Crystal record: TaRuCoAl (F-43m)

TaRuCoAl was derived from NbRuCoAl (F-43m) by replacing Nb by Ta.

PBEsol: plane-wave DFT (VASP), gave the structure
HSE06: hybrid DFT (VASP), at the PBEsol geometry
LDA+SOC: plane-wave DFT (VASP), at the PBEsol geometry
MACE-MPA-0: machine-learned potential, relaxed for itself

Computing times, on virtual CPUs of a shared Intel Xeon server
Method | k-points | One run
PBEsol (VASP) | 10×10×10 | not given
LDA+SOC (VASP) | 10×10×10 | not given
r2SCAN (GPAW) | 10×10×10 | 2.8 min on 6 CPUs
HSE06 (VASP) | 10×10×10 | not given
RPA@PBEsol (VASP) | n/a | not given
MACE-MPA-0 | n/a | under 1 s on 1 CPU
PBEsol+DMFT (w2dynamics) | 10×10×10 | not given
One run is the wall time to compute the 4-atom cell from scratch, at fixed geometry with those k-points, plus any analysis of its bands, orbitals and charges, which differs between methods. HSE06 (VASP) takes its exact exchange from every second k-point along each axis. The RPA's time for a cell covers about twenty starts of its program, on the primitive cell and several k-meshes, which count as one run. DMFT's k-points and times are for primitive cells, which can have fewer atoms, and one run covers its bands and all the iterations of its loop.

HSE06 tends to make a metal's bands too wide and its moments too large, so a GGA is often nearer to measurement. The density of states is a broadened average over interpolated bands, and can be 20% or more from the value at the Fermi level itself. Bulk TaRuCoAl (TaRuCoAl) was computed with parallel spins. At its relaxed geometry under PBEsol, the lower of two antiparallel starts ends within 15 meV per magnetic atom, so the true order is left open.

data_TaRuCoAl
_symmetry_space_group_name_H-M 'F-43m'
_symmetry_Int_Tables_number 216
_cell_length_a 6.025
_cell_length_b 6.025
_cell_length_c 6.025
_cell_angle_alpha 90
_cell_angle_beta 90
_cell_angle_gamma 90
loop_
_atom_site_label
_atom_site_fract_x
_atom_site_fract_y
_atom_site_fract_z
Al1 0 0 0.5
Co1 0.25 0.25 0.25
Ta1 0 0 0
Ru1 0.25 0.25 0.75

At 0 K, MACE-MPA-0 finds no imaginary vibration in a supercell of 32 atoms. The RPA's numerical error is about 5 meV per atom in a crystal with a clear gap and 15 in one without (40 in a magnetic metal), or at times three times that, so it doesn't resolve smaller differences. Its formation energies count from magnetic elements whose own energies can be 0.1 to 0.2 eV per atom off. In RPA@PBEsol (VASP), at the PBEsol geometry and so with some strain energy, this crystal's formation energy from the elements is −0.505 eV/atom.

Property | Method and value
Formation energy (eV/atom) | PBEsol gives −0.525, MACE-MPA-0 gives −0.546
Spin moment per atom (μB) | PBEsol gives 0.24, HSE06 gives 0.25, LDA+SOC gives 0.17
Volume per atom (Å³) | PBEsol gives 13.67, MACE-MPA-0 gives 13.99
Bulk modulus (GPa) | MACE-MPA-0 gives 247
Density of states within 0.4 eV of E_F (states/eV per atom) | PBEsol gives 0.60, HSE06 gives 0.24, LDA+SOC gives 0.73

It has no band gap in PBEsol, and the states at the Fermi level are mainly Co d and Ru d. It has none in HSE06 either. Dynamical mean-field theory (PBEsol+DMFT in w2dynamics; U = 7.3 eV and J = 0.88 eV on Co d; U = 4.7 eV and J = 0.62 eV on Ru d) describes the paramagnet at 600 K. Such results depend on U and J. The paramagnet is a metal whose quasiparticles are damped, so its mass enhancement is rough. It has a mass enhancement of 1.7 and no large unscreened d moment.